Computed properties of NaAuPbTe2 (P2/c)

The starting structure is a calculated one from the Alexandria database (agm004996163).

Method
We optimised the atoms and lattice with plane-wave r2SCAN in our DFT code, keeping the symmetry. We then ran the hybrid HSE06 (VASP) on the result. For comparison we relaxed it with PBEsol (our DFT code) and the machine-learned potential PET-MAD-S 1.6.

Computing times, on virtual CPUs of a shared AMD EPYC server
Method | k-points | One run
r2SCAN (our DFT code) | 3×5×3 | 72 s on 1 CPU
PBEsol (our DFT code) | 3×5×3 | 37 s on 1 CPU
SCAN (GPAW) | 3×5×3 | not given
HSE06 (VASP) | 2×3×2 | not given
DD-PBE0 (VASP) | 2×3×2 | not given
PET-MAD-S 1.6 | n/a | under 1 s on 1 CPU
One run is the wall time to compute the 10-atom cell from scratch, at fixed geometry with those k-points, plus any analysis of its bands, orbitals and charges, which differs between methods. One run of DD-PBE0 (VASP) leaves out the run for its permittivity.

Spin-orbit coupling is left out of the properties listed below, though the crystal holds Pb and Te.

Structure
Monoclinic, P2/c (No. 13), with a = 7.940 Å, b = 4.987 Å, c = 8.338 Å, β = 100.5°
Na 2e (0, 0.509, 1/4)
Te 4g (0.282, 0.725, 0.046)
Au 2a (0, 0, 0)
Pb 2f (1/2, 0.167, 1/4)

Properties
Property | Method and value
Band gap (eV) | r2SCAN gives 1.29, HSE06 gives 1.54, PBEsol gives 0.80
Formation energy (eV/atom) | r2SCAN gives −0.560, PBEsol gives −0.396, PET-MAD-S 1.6 gives −0.572
Volume per atom (Å³) | r2SCAN gives 32.47, PBEsol gives 31.16, PET-MAD-S 1.6 gives 32.44
Mean static permittivity | r2SCAN gives 19.6, PBEsol gives 21.6
Bulk modulus (GPa) | PBEsol gives 27, PET-MAD-S 1.6 gives 26
Harmonic-mean electron mass (m_e) | r2SCAN gives 0.299, PBEsol gives 0.246
Harmonic-mean hole mass (m_e) | r2SCAN gives 0.46, PBEsol gives 0.42
Mean electronic permittivity | r2SCAN gives 9.55, PBEsol gives 11.89
Shear modulus (GPa) | PBEsol gives 10, PET-MAD-S 1.6 gives 9
Debye temperature from elasticity (K) | PBEsol gives 122, PET-MAD-S 1.6 gives 121

In r2SCAN the gap is indirect.

Stability
At 0 K, r2SCAN finds no imaginary vibration at the zone centre.